Relaxed structures: Si3N4

Shear strain was applied to Si3N4 between [001] and [110]. The strain is the decrease of the right angle between them, in hundredths of a radian. Only the atoms relaxed in the strained cells.

Si3N4 (Fd-3m), +1.8% shear strain between [001] and [110], relaxed in PBE (VASP):
{"group": "C2/m", "cell": {"a": 9.457, "b": 5.507, "c": 5.507, "beta": 124.58}, "sites": [["N", "4i", 0.2425, 0, 0.7272], ["N", "4i", 0.2426, 0, 0.2572], ["N", "8j", 0.0074, 0.2351, 0.2573], ["Si", "2a", 0, 0, 0], ["Si", "2c", 0, 0, 0.5], ["Si", "4f", 0.25, 0.25, 0.5], ["Si", "4i", 0.125, 0.5, 0.8761]]}

Si3N4 (Fd-3m), +3.6% shear strain between [001] and [110], relaxed in PBE (VASP):
{"group": "C2/m", "cell": {"a": 9.376, "b": 5.507, "c": 5.508, "beta": 123.88}, "sites": [["N", "4i", 0.2423, 0, 0.7266], ["N", "4i", 0.2427, 0, 0.2571], ["N", "8j", 0.0074, 0.2351, 0.257], ["Si", "2a", 0, 0, 0], ["Si", "2c", 0, 0, 0.5], ["Si", "4f", 0.25, 0.25, 0.5], ["Si", "4i", 0.1249, 0.5, 0.8771]]}

Si3N4 (Fd-3m), +5.4% shear strain between [001] and [110], relaxed in PBE (VASP):
{"group": "C2/m", "cell": {"a": 9.295, "b": 5.507, "c": 5.509, "beta": 123.19}, "sites": [["N", "4i", 0.2422, 0, 0.7258], ["N", "4i", 0.2427, 0, 0.2569], ["N", "8j", 0.0073, 0.2352, 0.2568], ["Si", "2a", 0, 0, 0], ["Si", "2c", 0, 0, 0.5], ["Si", "4f", 0.25, 0.25, 0.5], ["Si", "4i", 0.1248, 0.5, 0.8781]]}
